Crystal record: CsTaSb2O8 (C2/m)

This crystal was modelled from CsTaP2O8 (C2/m) by replacing P by As, then replacing As by Sb.

VASP relaxed the cell in r2SCAN, with PBE PAW potentials (O, Sb, Cs_sv, Ta_pv), a 520 eV cutoff, Gaussian smearing of 0.02 eV. A copy was also relaxed with the hybrid HSE06 (VASP).

Computing times, on virtual CPUs of a shared Intel Xeon server
Method | k-points | One run
r2SCAN (VASP) | 6×6×3 | 5.9 min on 2 CPUs
LAK (VASP) | 6×6×3 | 13 min on 1 CPU
TASK (VASP) | 6×6×3 | 5.8 min on 1 CPU
HSE06 (VASP) | 3×3×2 | 5.8 min on 16 CPUs
One run is the wall time to compute the 12-atom cell from scratch, at fixed geometry with those k-points, plus any analysis of its bands, orbitals and charges, which differs between methods. Semilocal runs correct the energies, forces and stresses of HSE06 (VASP) for a coarse k-mesh, and a single run's time leaves them out.

Spin-orbit coupling is left out of the properties listed below, though the crystal holds Sb. Optical values are for the mean permittivity over polarisations, from direct transitions, broadened by 0.1 eV or more, and lack excitons, local fields and phonons. They have a k-mesh of their own (8×8×4), which can leave them a few per cent off. The onset of absorption is not the band gap. In tests on known crystals, it was typically 23% too low in PBEsol and 8% too low in r2SCAN. The HSE06 k-mesh is coarse, which can put its gap about 0.1 eV off.

data_CsTaSb2O8
_symmetry_space_group_name_H-M 'C2/m'
_symmetry_Int_Tables_number 12
_cell_length_a 9.019
_cell_length_b 5.76
_cell_length_c 9.058
_cell_angle_alpha 90
_cell_angle_beta 94.7
_cell_angle_gamma 90
loop_
_atom_site_label
_atom_site_fract_x
_atom_site_fract_y
_atom_site_fract_z
O1 0.2173 0 0.5367
O2 0.6841 0 0.1135
O3 0.0116 0.2405 0.3445
Sb1 0.6322 0 0.3045
Cs1 0 0 0
Ta1 0 0 0.5

At 0 K, PBEsol in the program VASP finds no imaginary vibration at the zone centre, though the machine-learned potential SevenNet-l3i5+D3(BJ) finds it unstable, with imaginary vibration in a supercell of 48 atoms (down to 43i cm⁻¹).

Property | Method and value
Band gap (eV) | r2SCAN gives 3.00, HSE06 gives 4.37
Formation energy (eV/atom) | r2SCAN gives −1.913, HSE06 gives −1.780
Volume per atom (Å³) | r2SCAN gives 19.54, HSE06 gives 20.60
Onset of strong absorption (10 per μm), in eV | r2SCAN gives 4.16

In r2SCAN the gap is direct; the valence edge is mainly O p; the conduction edge is mainly Ta d, O p and Sb s. LDA in the program GPAW disagrees on the volume per atom, giving 17.89 Å³. Local-orbital PBEsol in the program SIESTA disagrees on the volume per atom, giving 17.98 Å³. The hybrid M05-2X in the program VASP has no result, as it failed a test of convergence.